Relaxed structures: GaN

A uniaxial stress strained GaN along [001]. Positive strain is tensile. The atoms and the rest of the lattice relaxed, so that the only stress is the imposed one.

GaN (F-43m), +0.75% uniaxial strain along [001], relaxed in PBE (VASP):
{"group": "I-4m2", "cell": {"a": 3.209, "c": 4.583}, "sites": [["Ga", "2a", 0, 0, 0], ["N", "2c", 0, 0.5, 0.25]]}

GaN (F-43m), +0.75% uniaxial strain along [001], relaxed in r2SCAN+D3(BJ) (GPAW):
{"group": "I-4m2", "cell": {"a": 3.193, "c": 4.561}, "sites": [["Ga", "2a", 0, 0, 0], ["N", "2c", 0, 0.5, 0.25]]}

GaN (F-43m), +1.5% uniaxial strain along [001], relaxed in PBE (VASP):
{"group": "I-4m2", "cell": {"a": 3.201, "c": 4.618}, "sites": [["Ga", "2a", 0, 0, 0], ["N", "2c", 0, 0.5, 0.25]]}

GaN (F-43m), +1.5% uniaxial strain along [001], relaxed in r2SCAN+D3(BJ) (GPAW):
{"group": "I-4m2", "cell": {"a": 3.184, "c": 4.595}, "sites": [["Ga", "2a", 0, 0, 0], ["N", "2c", 0, 0.5, 0.25]]}

GaN (F-43m), +2.25% uniaxial strain along [001], relaxed in PBE (VASP):
{"group": "I-4m2", "cell": {"a": 3.193, "c": 4.652}, "sites": [["Ga", "2a", 0, 0, 0], ["N", "2c", 0, 0.5, 0.25]]}

GaN (F-43m), +2.25% uniaxial strain along [001], relaxed in r2SCAN+D3(BJ) (GPAW):
{"group": "I-4m2", "cell": {"a": 3.176, "c": 4.629}, "sites": [["Ga", "2a", 0, 0, 0], ["N", "2c", 0, 0.5, 0.25]]}

GaN (F-43m), +2.25% uniaxial strain along [001], other dimensions held, relaxed in PBE (VASP):
{"group": "I-4m2", "cell": {"a": 3.217, "c": 4.652}, "sites": [["Ga", "2a", 0, 0, 0], ["N", "2c", 0, 0.5, 0.25]]}

GaN (F-43m), +2.25% uniaxial strain along [001], other dimensions held, relaxed in r2SCAN+D3(BJ) (GPAW):
{"group": "I-4m2", "cell": {"a": 3.201, "c": 4.629}, "sites": [["Ga", "2a", 0, 0, 0], ["N", "2c", 0, 0.5, 0.25]]}
